Relaxed structures: In5Ga3P5Sb3

In In5Ga3P5Sb3, one Ga atom in 6 (site 2 of 3) was replaced by Ru or Cd. All runs used one cell of 32 atoms, in which the atoms and the lattice relaxed.

In5Ga3P5Sb3 (P1), relaxed in r2SCAN:
32
Lattice="-0.0001 -8.4339 0.0002 1.8708 -4.2168 -7.0685 12.5087 2.1085 7.071" pbc="T T T"
In 1.609 -10.542 -5.744
In 1.609 -6.325 -5.744
P 4.153 -10.542 -5.214
P 4.153 -6.325 -5.214
In 4.847 -8.434 -3.889
In 4.847 -4.217 -3.889
P 7.349 -8.433 -3.237
P 7.349 -4.217 -3.237
Sb 3.096 -8.435 -1.673
Sb 3.096 -4.218 -1.673
In 7.435 -8.434 -0.674
In 7.435 -4.217 -0.674
Ga 3.488 -6.326 -0.169
Ga 3.488 -2.109 -0.169
P 9.875 -8.434 0.111
P 9.875 -4.217 0.111
Sb 6.052 -6.325 0.441
Sb 6.052 -2.108 0.441
In 10.375 -6.326 1.504
In 10.375 -2.109 1.504
P 12.9 -6.325 2.195
P 12.9 -2.108 2.195
Ga 6.472 -6.325 3.025
Ga 6.472 -2.108 3.025
P 8.784 -6.326 3.569
P 8.784 -2.109 3.569
Ga 13.117 -6.325 4.534
Ga 13.117 -2.108 4.534
In 9.278 -4.217 4.958
In 9.278 0 4.958
Sb 11.993 -4.216 5.587
Sb 11.993 0.001 5.587

In5Ga3P5Sb3 (P1), relaxed in PBEsol:
32
Lattice="-0.0002 -8.3872 0.0003 1.8642 -4.1933 -7.0446 12.4563 2.0968 7.0448" pbc="T T T"
In 1.602 -10.484 -5.72
In 1.602 -6.29 -5.72
P 4.131 -10.484 -5.186
P 4.131 -6.291 -5.186
In 4.838 -8.387 -3.876
In 4.838 -4.194 -3.876
P 7.326 -8.387 -3.228
P 7.326 -4.193 -3.229
Sb 3.085 -8.388 -1.676
Sb 3.085 -4.194 -1.676
In 7.407 -8.386 -0.679
In 7.407 -4.193 -0.68
Ga 3.46 -6.291 -0.163
Ga 3.46 -2.098 -0.163
P 9.831 -8.387 0.106
P 9.831 -4.194 0.106
Sb 6.016 -6.289 0.442
Sb 6.016 -2.096 0.442
In 10.328 -6.291 1.496
In 10.329 -2.097 1.496
P 12.841 -6.29 2.175
P 12.841 -2.096 2.175
Ga 6.45 -6.29 3.019
Ga 6.45 -2.097 3.019
P 8.757 -6.291 3.557
P 8.757 -2.097 3.557
Ga 13.062 -6.29 4.507
Ga 13.062 -2.096 4.506
In 9.243 -4.194 4.944
In 9.243 0 4.943
Sb 11.948 -4.193 5.572
Sb 11.948 0.001 5.572

In5Ga3P5Sb3 (P1), relaxed in r2SCAN+D3(BJ):
32
Lattice="-0.0001 -8.3903 0.0001 1.8615 -4.195 -7.0332 12.451 2.0976 7.0369" pbc="T T T"
In 1.601 -10.488 -5.714
In 1.602 -6.293 -5.714
P 4.131 -10.488 -5.185
P 4.132 -6.293 -5.185
In 4.827 -8.39 -3.868
In 4.827 -4.195 -3.868
P 7.317 -8.39 -3.222
P 7.317 -4.195 -3.222
Sb 3.081 -8.391 -1.666
Sb 3.081 -4.196 -1.667
In 7.402 -8.39 -0.67
In 7.402 -4.195 -0.67
Ga 3.468 -6.293 -0.168
Ga 3.468 -2.098 -0.168
P 9.829 -8.39 0.112
P 9.829 -4.195 0.112
Sb 6.02 -6.292 0.438
Sb 6.02 -2.097 0.438
In 10.328 -6.293 1.498
In 10.328 -2.098 1.498
P 12.839 -6.292 2.183
P 12.839 -2.097 2.183
Ga 6.442 -6.293 3.01
Ga 6.442 -2.097 3.01
P 8.744 -6.293 3.55
P 8.744 -2.098 3.55
Ga 13.056 -6.292 4.512
Ga 13.056 -2.097 4.512
In 9.236 -4.195 4.935
In 9.236 0 4.935
Sb 11.937 -4.195 5.562
Sb 11.937 0.001 5.562

Ru substituting for Ga (site 2 of 3) in In5Ga3P5Sb3 (P1), 1 in 6, spin-polarized, relaxed in r2SCAN:
32
Lattice="0.0004 -8.4127 0.0003 1.8677 -4.2062 -7.0804 12.4579 2.1024 7.0755" pbc="T T T"
In 1.61 -10.5 -5.735
In 1.612 -6.326 -5.735
P 4.137 -10.512 -5.2
P 4.141 -6.313 -5.2
In 4.833 -8.414 -3.876
In 4.78 -4.205 -3.851
P 7.331 -8.414 -3.238
P 7.304 -4.206 -3.245
Sb 3.095 -8.41 -1.655
Sb 2.923 -4.207 -1.67
In 7.401 -8.408 -0.679
In 7.433 -4.212 -0.688
Ga 3.454 -2.112 -0.155
Ga 3.455 -6.299 -0.15
P 9.848 -8.4 0.09
P 9.867 -4.22 0.091
Sb 6.027 -6.295 0.445
Sb 6.026 -2.119 0.429
In 10.341 -6.312 1.511
In 10.322 -2.101 1.474
P 12.848 -6.31 2.219
P 12.845 -2.104 2.161
Ga 6.452 -6.31 3.036
Ga 6.432 -2.104 3.022
P 8.743 -2.102 3.544
P 8.773 -6.311 3.586
Ru 13.029 -2.106 4.397
Ga 13.077 -6.308 4.553
In 9.273 -4.184 4.956
In 9.284 -0.024 4.952
Sb 12.017 -4.114 5.577
Sb 12.026 -0.095 5.575

Ru substituting for Ga (site 2 of 3) in In5Ga3P5Sb3 (P1), 1 in 6, spin-polarized, relaxed in PBEsol:
32
Lattice="-0.0013 -8.3391 -0.0011 1.8673 -4.1702 -7.0638 12.4001 2.0877 7.0424" pbc="T T T"
In 1.598 -10.407 -5.713
In 1.603 -6.275 -5.714
P 4.114 -10.421 -5.18
P 4.121 -6.256 -5.18
In 4.821 -8.341 -3.869
In 4.768 -4.167 -3.832
P 7.284 -4.167 -3.254
P 7.31 -8.34 -3.243
Sb 3.083 -8.334 -1.662
Sb 2.883 -4.165 -1.692
In 7.378 -8.33 -0.702
In 7.416 -4.177 -0.713
Ga 3.417 -6.232 -0.146
Ga 3.42 -2.097 -0.149
P 9.806 -8.323 0.071
P 9.83 -4.187 0.072
Sb 5.982 -6.235 0.44
Sb 5.986 -2.101 0.422
In 10.295 -6.258 1.501
In 10.271 -2.083 1.458
P 12.778 -2.086 2.113
P 12.782 -6.252 2.206
Ga 6.439 -6.254 3.023
Ga 6.415 -2.083 3.008
P 8.716 -2.085 3.523
P 8.751 -6.255 3.573
Ru 12.97 -2.084 4.325
Ga 13.001 -6.248 4.537
In 9.25 -4.143 4.942
In 9.263 -0.028 4.938
Sb 11.981 -4.039 5.555
Sb 11.993 -0.123 5.555

Ru substituting for Ga (site 2 of 3) in In5Ga3P5Sb3 (P1), 1 in 6, spin-polarized, relaxed in r2SCAN+D3(BJ):
32
Lattice="0.0001 -8.3686 0.0001 1.8564 -4.1843 -7.044 12.4014 2.092 7.0438" pbc="T T T"
In 1.601 -10.441 -5.703
In 1.604 -6.297 -5.704
P 4.114 -10.458 -5.167
P 4.119 -6.278 -5.167
In 4.811 -8.37 -3.853
In 4.757 -4.182 -3.823
P 7.296 -8.369 -3.22
P 7.269 -4.184 -3.228
Sb 2.908 -4.184 -1.657
Sb 3.08 -8.365 -1.645
In 7.366 -8.363 -0.674
In 7.397 -4.192 -0.683
Ga 3.436 -2.099 -0.15
Ga 3.436 -6.266 -0.145
P 9.8 -8.353 0.092
P 9.82 -4.2 0.093
Sb 5.995 -6.263 0.446
Sb 5.995 -2.108 0.428
In 10.293 -6.279 1.51
In 10.267 -2.09 1.466
P 12.778 -2.093 2.127
P 12.785 -6.276 2.214
Ga 6.422 -6.277 3.025
Ga 6.401 -2.092 3.009
P 8.703 -2.091 3.527
P 8.733 -6.278 3.573
Ru 12.974 -2.096 4.359
Ga 13.015 -6.274 4.539
In 9.234 -4.161 4.934
In 9.247 -0.024 4.931
Sb 11.964 -4.086 5.555
Sb 11.975 -0.1 5.552

Cd substituting for Ga (site 2 of 3) in In5Ga3P5Sb3 (P1), 1 in 6, relaxed in r2SCAN:
32
Lattice="0.0003 -8.3235 -0.0001 1.8846 -4.1619 -7.1713 12.6056 2.0805 7.1754" pbc="T T T"
In 1.605 -6.232 -5.851
In 1.601 -10.417 -5.85
P 4.162 -10.416 -5.285
P 4.166 -6.232 -5.29
In 4.861 -8.323 -3.942
In 4.904 -4.164 -3.917
P 7.385 -8.32 -3.279
P 7.415 -4.165 -3.268
Cd 0.705 -4.155 -2.681
Sb 3.115 -8.327 -1.696
Sb 3.233 -4.16 -1.66
In 7.517 -8.312 -0.716
In 7.478 -4.173 -0.701
Ga 3.52 -6.248 -0.119
Ga 3.541 -2.077 -0.116
P 9.933 -8.305 0.08
P 9.908 -4.181 0.081
Sb 6.076 -6.264 0.505
Sb 6.101 -2.06 0.504
In 10.457 -6.24 1.536
In 10.432 -2.085 1.479
P 12.936 -2.083 2.058
P 12.992 -6.243 2.251
Ga 6.543 -6.243 3.095
Ga 6.567 -2.08 3.098
P 8.854 -6.24 3.607
P 8.882 -2.084 3.607
Ga 13.223 -6.246 4.598
In 9.364 -4.171 5.043
In 9.343 0.008 5.044
Sb 12.051 -4.185 5.716
Sb 12.034 0.025 5.717

Cd substituting for Ga (site 2 of 3) in In5Ga3P5Sb3 (P1), 1 in 6, relaxed in PBEsol:
32
Lattice="0.0003 -8.2789 0 1.8745 -4.1395 -7.1363 12.5353 2.0692 7.1397" pbc="T T T"
In 1.596 -10.349 -5.817
In 1.601 -6.21 -5.818
P 4.133 -10.362 -5.242
P 4.139 -6.199 -5.248
In 4.844 -8.278 -3.917
In 4.888 -4.142 -3.891
P 7.351 -8.275 -3.266
P 7.383 -4.144 -3.254
Sb 3.096 -8.285 -1.692
Sb 3.203 -4.138 -1.659
In 7.471 -8.264 -0.716
In 7.426 -4.153 -0.7
Ga 3.48 -6.216 -0.116
Ga 3.505 -2.066 -0.111
P 9.876 -8.259 0.079
P 9.846 -4.161 0.079
Sb 6.027 -6.232 0.504
Sb 6.058 -2.046 0.501
In 10.398 -6.206 1.529
In 10.361 -2.075 1.467
P 12.86 -2.072 2.01
P 12.912 -6.209 2.244
Ga 6.514 -6.208 3.082
Ga 6.537 -2.071 3.084
P 8.818 -6.206 3.595
P 8.844 -2.074 3.594
Cd 13.242 -2.06 4.424
Ga 13.138 -6.214 4.586
In 9.324 -4.148 5.026
In 9.299 0.008 5.027
Sb 12.004 -4.135 5.689
Sb 11.982 -0.001 5.69

Cd substituting for Ga (site 2 of 3) in In5Ga3P5Sb3 (P1), 1 in 6, relaxed in r2SCAN+D3(BJ):
32
Lattice="0.0002 -8.2768 0 1.874 -4.1385 -7.1359 12.547 2.0688 7.1432" pbc="T T T"
In 1.595 -10.354 -5.819
In 1.599 -6.201 -5.82
P 4.138 -10.358 -5.254
P 4.143 -6.197 -5.259
In 4.84 -8.276 -3.919
In 4.884 -4.141 -3.894
P 7.35 -8.273 -3.263
P 7.381 -4.142 -3.251
Cd 0.708 -4.13 -2.682
Sb 3.099 -8.281 -1.688
Sb 3.218 -4.137 -1.652
In 7.481 -8.264 -0.712
In 7.439 -4.15 -0.696
Ga 3.498 -6.215 -0.117
Ga 3.521 -2.065 -0.113
P 9.886 -8.257 0.082
P 9.859 -4.159 0.083
Sb 6.041 -6.229 0.505
Sb 6.069 -2.047 0.503
In 10.41 -6.204 1.533
In 10.378 -2.073 1.474
P 12.871 -2.072 2.038
P 12.927 -6.207 2.246
Ga 6.513 -6.208 3.081
Ga 6.537 -2.069 3.084
P 8.815 -6.205 3.59
P 8.841 -2.072 3.59
Ga 13.159 -6.212 4.582
In 9.323 -4.147 5.022
In 9.301 0.008 5.023
Sb 11.999 -4.154 5.692
Sb 11.98 0.018 5.693
